Relaxed structures: HfTa3C2As2

In HfTa3C2As2, one As atom in 8 (next to 3 Hf and 3 Ta) was replaced by Sn or Pb. All runs used one cell of 32 atoms, in which the atoms and the lattice relaxed.

HfTa3C2As2 (P3m1), relaxed in TM (VASP):
{"group": "P3m1", "cell": {"a": 3.314, "c": 12.027}, "sites": [["As", "1a", 0, 0, 0.3476], ["As", "1b", "1/3", "2/3", 0.8385], ["C", "1c", "2/3", "1/3", 0.101], ["C", "1c", "2/3", "1/3", 0.594], ["Hf", "1a", 0, 0, 0.9998], ["Ta", "1a", 0, 0, 0.6877], ["Ta", "1b", "1/3", "2/3", 0.1952], ["Ta", "1b", "1/3", "2/3", 0.5009]]}

HfTa3C2As2 (P3m1), relaxed in HSE06 (our DFT code):
{"group": "P3m1", "cell": {"a": 3.331, "c": 11.984}, "sites": [["As", "1a", 0, 0, 0.6523], ["As", "1b", "1/3", "2/3", 0.1625], ["C", "1c", "2/3", "1/3", 0.4062], ["C", "1c", "2/3", "1/3", 0.8983], ["Hf", "1a", 0, 0, 0.0002], ["Ta", "1a", 0, 0, 0.3128], ["Ta", "1b", "1/3", "2/3", 0.4988], ["Ta", "1b", "1/3", "2/3", 0.8041]]}

Sn substituting for As (next to 3 Hf and 3 Ta) in HfTa3C2As2 (P3m1), 1 in 8, relaxed in r2SCAN (our DFT code):
{"group": "P3m1", "cell": {"a": 6.686, "c": 12.158}, "sites": [["As", "1b", "1/3", "2/3", 0.3479], ["As", "3d", 0.3332, 0.1666, 0.3478], ["As", "3d", 0.5007, 0.0013, 0.8367], ["C", "1c", "2/3", "1/3", 0.107], ["C", "1c", "2/3", "1/3", 0.5876], ["C", "3d", 0.166, 0.332, 0.5921], ["C", "3d", 0.1668, 0.3337, 0.1043], ["Hf", "1b", "1/3", "2/3", 0.0016], ["Hf", "3d", 0.3396, 0.1698, 0.0068], ["Sn", "1a", 0, 0, 0.8395], ["Ta", "1a", 0, 0, 0.198], ["Ta", "1a", 0, 0, 0.4988], ["Ta", "1b", "1/3", "2/3", 0.6848], ["Ta", "3d", 0.0014, 0.5007, 0.1983], ["Ta", "3d", 0.0031, 0.5015, 0.4977], ["Ta", "3d", 0.3419, 0.1709, 0.6808]]}

Sn substituting for As (next to 3 Hf and 3 Ta) in HfTa3C2As2 (P3m1), 1 in 8, relaxed in PBEsol (our DFT code):
{"group": "P3m1", "cell": {"a": 6.617, "c": 12.176}, "sites": [["As", "1b", "1/3", "2/3", 0.3478], ["As", "3d", 0.3331, 0.1666, 0.3477], ["As", "3d", 0.5009, 0.0017, 0.8372], ["C", "1c", "2/3", "1/3", 0.1072], ["C", "1c", "2/3", "1/3", 0.5872], ["C", "3d", 0.1662, 0.3325, 0.5922], ["C", "3d", 0.1669, 0.3338, 0.1043], ["Hf", "1b", "1/3", "2/3", 0.0015], ["Hf", "3d", 0.3397, 0.1699, 0.0068], ["Sn", "1a", 0, 0, 0.8398], ["Ta", "1a", 0, 0, 0.1977], ["Ta", "1a", 0, 0, 0.4989], ["Ta", "1b", "1/3", "2/3", 0.685], ["Ta", "3d", 0.0015, 0.5007, 0.1981], ["Ta", "3d", 0.0028, 0.5014, 0.4976], ["Ta", "3d", 0.3423, 0.1711, 0.6807]]}

Sn substituting for As (next to 3 Hf and 3 Ta) in HfTa3C2As2 (P3m1), 1 in 8, relaxed in HSE06 (our DFT code):
{"group": "P3m1", "cell": {"a": 6.656, "c": 12.171}, "sites": [["As", "1b", "1/3", "2/3", 0.348], ["As", "3d", 0.3332, 0.1666, 0.3479], ["As", "3d", 0.5006, 0.0012, 0.8362], ["C", "1c", "2/3", "1/3", 0.1073], ["C", "1c", "2/3", "1/3", 0.5876], ["C", "3d", 0.1661, 0.3322, 0.5921], ["C", "3d", 0.1669, 0.3337, 0.1046], ["Hf", "1b", "1/3", "2/3", 0.0019], ["Hf", "3d", 0.3395, 0.1698, 0.007], ["Sn", "1a", 0, 0, 0.8392], ["Ta", "1a", 0, 0, 0.1981], ["Ta", "1a", 0, 0, 0.4988], ["Ta", "1b", "1/3", "2/3", 0.6846], ["Ta", "3d", 0.0012, 0.5006, 0.1984], ["Ta", "3d", 0.0028, 0.5014, 0.4976], ["Ta", "3d", 0.3419, 0.171, 0.6806]]}

Pb substituting for As (next to 3 Hf and 3 Ta) in HfTa3C2As2 (P3m1), 1 in 8, relaxed in r2SCAN (our DFT code):
{"group": "P3m1", "cell": {"a": 6.693, "c": 12.182}, "sites": [["As", "1b", "1/3", "2/3", 0.348], ["As", "3d", 0.3329, 0.1664, 0.3478], ["As", "3d", 0.5011, 0.0022, 0.8364], ["C", "1c", "2/3", "1/3", 0.1084], ["C", "1c", "2/3", "1/3", 0.5859], ["C", "3d", 0.1661, 0.3322, 0.5919], ["C", "3d", 0.167, 0.334, 0.1047], ["Hf", "1b", "1/3", "2/3", 0.0017], ["Hf", "3d", 0.3415, 0.1708, 0.0086], ["Pb", "1a", 0, 0, 0.8403], ["Ta", "1a", 0, 0, 0.1983], ["Ta", "1a", 0, 0, 0.4989], ["Ta", "1b", "1/3", "2/3", 0.6844], ["Ta", "3d", 0.002, 0.501, 0.1988], ["Ta", "3d", 0.0033, 0.5017, 0.4972], ["Ta", "3d", 0.3446, 0.1723, 0.6791]]}

Pb substituting for As (next to 3 Hf and 3 Ta) in HfTa3C2As2 (P3m1), 1 in 8, relaxed in PBEsol (our DFT code):
{"group": "P3m1", "cell": {"a": 6.623, "c": 12.205}, "sites": [["As", "1b", "1/3", "2/3", 0.3479], ["As", "3d", 0.3329, 0.1664, 0.3477], ["As", "3d", 0.5014, 0.0027, 0.8369], ["C", "1c", "2/3", "1/3", 0.1087], ["C", "1c", "2/3", "1/3", 0.5855], ["C", "3d", 0.1664, 0.3327, 0.5918], ["C", "3d", 0.167, 0.3341, 0.1047], ["Hf", "1b", "1/3", "2/3", 0.0016], ["Hf", "3d", 0.3415, 0.1707, 0.0086], ["Pb", "1a", 0, 0, 0.8405], ["Ta", "1a", 0, 0, 0.198], ["Ta", "1a", 0, 0, 0.4989], ["Ta", "1b", "1/3", "2/3", 0.6847], ["Ta", "3d", 0.0021, 0.5011, 0.1986], ["Ta", "3d", 0.0032, 0.5016, 0.497], ["Ta", "3d", 0.3447, 0.1724, 0.679]]}

Pb substituting for As (next to 3 Hf and 3 Ta) in HfTa3C2As2 (P3m1), 1 in 8, relaxed in TM (VASP):
{"group": "P3m1", "cell": {"a": 6.628, "c": 12.244}, "sites": [["As", "1b", "1/3", "2/3", 0.3478], ["As", "3d", 0.3328, 0.1664, 0.3476], ["As", "3d", 0.5014, 0.0028, 0.8373], ["C", "1c", "2/3", "1/3", 0.1084], ["C", "1c", "2/3", "1/3", 0.5853], ["C", "3d", 0.1664, 0.3327, 0.592], ["C", "3d", 0.1671, 0.3342, 0.1043], ["Hf", "1b", "1/3", "2/3", 0.0015], ["Hf", "3d", 0.3417, 0.1708, 0.0087], ["Pb", "1a", 0, 0, 0.8407], ["Ta", "1a", 0, 0, 0.1979], ["Ta", "1a", 0, 0, 0.4989], ["Ta", "1b", "1/3", "2/3", 0.685], ["Ta", "3d", 0.0022, 0.5011, 0.1985], ["Ta", "3d", 0.0034, 0.5017, 0.497], ["Ta", "3d", 0.3451, 0.1726, 0.6791]]}

Pb substituting for As (next to 3 Hf and 3 Ta) in HfTa3C2As2 (P3m1), 1 in 8, relaxed in HSE06 (our DFT code):
{"group": "P3m1", "cell": {"a": 6.662, "c": 12.195}, "sites": [["As", "1b", "1/3", "2/3", 0.3481], ["As", "3d", 0.3329, 0.1664, 0.3478], ["As", "3d", 0.5011, 0.0022, 0.8359], ["C", "1c", "2/3", "1/3", 0.1087], ["C", "1c", "2/3", "1/3", 0.586], ["C", "3d", 0.1662, 0.3324, 0.5918], ["C", "3d", 0.167, 0.334, 0.105], ["Hf", "1b", "1/3", "2/3", 0.002], ["Hf", "3d", 0.3412, 0.1706, 0.0087], ["Pb", "1a", 0, 0, 0.84], ["Ta", "1a", 0, 0, 0.1984], ["Ta", "1a", 0, 0, 0.4988], ["Ta", "1b", "1/3", "2/3", 0.6842], ["Ta", "3d", 0.0017, 0.5009, 0.199], ["Ta", "3d", 0.0029, 0.5015, 0.4971], ["Ta", "3d", 0.3444, 0.1722, 0.6789]]}
